Relaxed structures: GeSi3O8

In GeSi3O8, every Ge atom was replaced by Zr or Sn. Each began in the structure of GeSi3O8, and the atoms and the lattice relaxed within its symmetry.

GeSi3O8 (R3m), unstable to distortion according to a learned potential, relaxed in PBE (VASP):
{"group": "R3m", "cell": {"a": 5.362, "c": 26.358}, "sites": [["Ge", "3a", 0, 0, 0.7507], ["O", "3a", 0, 0, 0.3112], ["O", "3a", 0, 0, 0.8162], ["O", "9b", 0.0099, 0.505, 0.0603], ["O", "9b", 0.1667, 0.3334, 0.897], ["Si", "3a", 0, 0, 0.2499], ["Si", "3a", 0, 0, 0.3724], ["Si", "3a", 0, 0, 0.8776]]}

ZrSi3O8 (R3m), unstable to distortion according to a learned potential, relaxed in PBE (VASP):
{"group": "R3m", "cell": {"a": 5.468, "c": 28.103}, "sites": [["O", "3a", 0, 0, 0.3084], ["O", "3a", 0, 0, 0.8246], ["O", "9b", 0.0203, 0.5101, 0.0545], ["O", "9b", 0.1668, 0.3337, 0.9002], ["Si", "3a", 0, 0, 0.2508], ["Si", "3a", 0, 0, 0.3658], ["Si", "3a", 0, 0, 0.8825], ["Zr", "3a", 0, 0, 0.7538]]}

SnSi3O8 (R3m), unstable to distortion according to a learned potential, relaxed in PBE (VASP):
{"group": "R3m", "cell": {"a": 5.463, "c": 27.596}, "sites": [["O", "3a", 0, 0, 0.1768], ["O", "3a", 0, 0, 0.6908], ["O", "9b", 0.0006, 0.5003, 0.434], ["O", "9b", 0.1757, 0.3513, 0.2785], ["Si", "3a", 0, 0, 0.1178], ["Si", "3a", 0, 0, 0.632], ["Si", "3a", 0, 0, 0.7491], ["Sn", "3a", 0, 0, 0.2461]]}

ZrSi3O8 (R3m), held on the lattice of GeSi3O8, relaxed in PBE (VASP):
{"group": "R3m", "cell": {"a": 5.362, "c": 26.358}, "sites": [["O", "3a", 0, 0, 0.1748], ["O", "3a", 0, 0, 0.6921], ["O", "9b", 0.0005, 0.5003, 0.4334], ["O", "9b", 0.1764, 0.3528, 0.279], ["Si", "3a", 0, 0, 0.1153], ["Si", "3a", 0, 0, 0.6333], ["Si", "3a", 0, 0, 0.7511], ["Zr", "3a", 0, 0, 0.2461]]}
